Relaxed structures: Ti3SiO8

In Ti3SiO8, one Ti atom in 9 (5-fold site) was replaced by V or Hf. All runs used one cell of 36 atoms, in which the atoms and the lattice relaxed.

Ti3SiO8 (Cm), relaxed in HSE06:
{"group": "Cm", "cell": {"a": 11.891, "b": 3.651, "c": 6.383, "beta": 107.28}, "sites": [["O", "2a", 0.0561, 0, 0.3734], ["O", "2a", 0.1317, 0, 0.0107], ["O", "2a", 0.1521, 0.5, 0.7047], ["O", "2a", 0.2389, 0.5, 0.3778], ["O", "2a", 0.2719, 0, 0.6598], ["O", "2a", 0.3599, 0, 0.2879], ["O", "2a", 0.3602, 0.5, 0.9739], ["O", "2a", 0.4363, 0.5, 0.6426], ["Si", "2a", 0.3025, 0.5, 0.699], ["Ti", "2a", 0.0979, 0, 0.7124], ["Ti", "2a", 0.1965, 0, 0.2957], ["Ti", "2a", 0.3958, 0.5, 0.262]]}

V substituting for Ti (5-fold site) in Ti3SiO8 (Cm), 1 in 9, spin-polarized, relaxed in HSE06:
36
Lattice="-1.8799 -3.6475 6.0768 4.072 1.8238 6.0626 -5.9516 5.4709 0.0141" pbc="T T T"
O -2.212 1.824 1.739
O -0.028 -0.003 2.27
O -3.817 3.65 2.309
O -1.966 0.001 3.902
O -1.964 3.643 3.901
O -3.953 1.825 4.007
O -3.956 5.466 3.998
Si -3.666 0 4.246
Si -3.667 3.652 4.231
Ti -0.174 0.001 4.3
O 0.481 1.825 4.28
O -5.474 3.634 4.3
Ti -0.176 3.645 4.325
O -3.495 0.017 5.922
O 2.455 1.811 5.905
O -3.498 3.643 5.912
O -0.326 -0.01 6.132
O -0.355 3.65 6.14
O -6.285 1.832 6.215
Ti -3.615 -0.001 7.678
Ti 2.368 1.819 7.665
Ti -3.622 3.653 7.661
O 1.865 -0.004 7.82
Ti -0.096 -0.004 7.863
V -6.012 1.826 7.852
O -4.103 1.827 7.853
Ti -0.082 3.65 7.87
O -1.914 0.008 8.344
O 0.269 -1.825 8.382
O 0.245 1.822 8.379
O -1.92 3.641 8.357
O -3.838 3.65 10.019
O 0.111 0.004 10.087
Si 0.397 -1.829 10.308
O -1.403 1.836 10.374
Ti -2.054 3.649 10.355

V substituting for Ti (5-fold site) in Ti3SiO8 (Cm), 1 in 9, spin-polarized, relaxed in PBEsol:
36
Lattice="-1.8801 -3.6549 6.0854 4.0823 1.8274 6.0742 -5.9618 5.4816 0.0109" pbc="T T T"
O -2.207 1.83 1.759
O -0.007 -0.003 2.257
O -3.834 3.664 2.309
O -1.964 0.002 3.903
O -1.97 3.649 3.904
O -3.957 1.831 4.01
O -3.961 5.477 4.005
Si -3.674 0.001 4.242
Si -3.677 3.656 4.235
Ti -0.168 0.001 4.298
O 0.479 1.829 4.278
O -5.486 3.641 4.296
Ti -0.175 3.653 4.315
O -3.504 0.023 5.927
O 2.449 1.813 5.923
O -3.511 3.645 5.923
O -0.309 -0.01 6.132
O -0.344 3.657 6.138
O -6.267 1.836 6.214
Ti -3.624 0 7.694
Ti 2.371 1.823 7.694
Ti -3.633 3.658 7.684
Ti -0.085 -0.006 7.875
O 1.88 -0.007 7.857
V -6.017 1.829 7.867
O -4.106 1.829 7.901
Ti -0.074 3.66 7.876
O -1.909 0.01 8.344
O 0.267 -1.836 8.398
O 0.247 1.826 8.402
O -1.917 3.645 8.36
O -3.843 3.657 10.041
O 0.119 0.001 10.103
Si 0.396 -1.831 10.325
O -1.404 1.838 10.383
Ti -2.051 3.655 10.357

V substituting for Ti (5-fold site) in Ti3SiO8 (Cm), 1 in 9, spin-polarized, relaxed in r2SCAN:
36
Lattice="-1.8886 -3.6525 6.1032 4.0825 1.8263 6.0864 -5.9705 5.4781 0.0166" pbc="T T T"
O -2.216 1.826 1.753
O -0.021 -0.003 2.273
O -3.838 3.656 2.325
O -1.977 0.002 3.918
O -1.978 3.647 3.919
O -3.961 1.828 4.028
O -3.964 5.473 4.018
Si -3.679 0 4.262
Ti -0.178 0.001 4.317
O 0.483 1.827 4.294
O -5.491 3.64 4.317
Ti -0.182 3.65 4.34
Si -3.681 3.655 4.251
O -3.509 0.019 5.94
O 2.458 1.812 5.924
O -3.514 3.647 5.933
O -0.325 -0.008 6.154
O -6.304 1.834 6.239
O -0.358 3.653 6.162
Ti -3.629 -0.002 7.709
Ti 2.374 1.822 7.696
Ti -3.637 3.658 7.696
Ti -0.1 -0.004 7.898
O 1.871 -0.004 7.862
V -6.036 1.828 7.892
O -4.118 1.828 7.9
Ti -0.088 3.655 7.903
O 0.261 -1.829 8.422
O -1.923 0.008 8.376
O 0.236 1.825 8.424
O -1.929 3.645 8.39
O 0.115 0.003 10.132
O -3.861 3.655 10.064
Si 0.394 -1.83 10.351
O -1.41 1.837 10.416
Ti -2.068 3.653 10.401
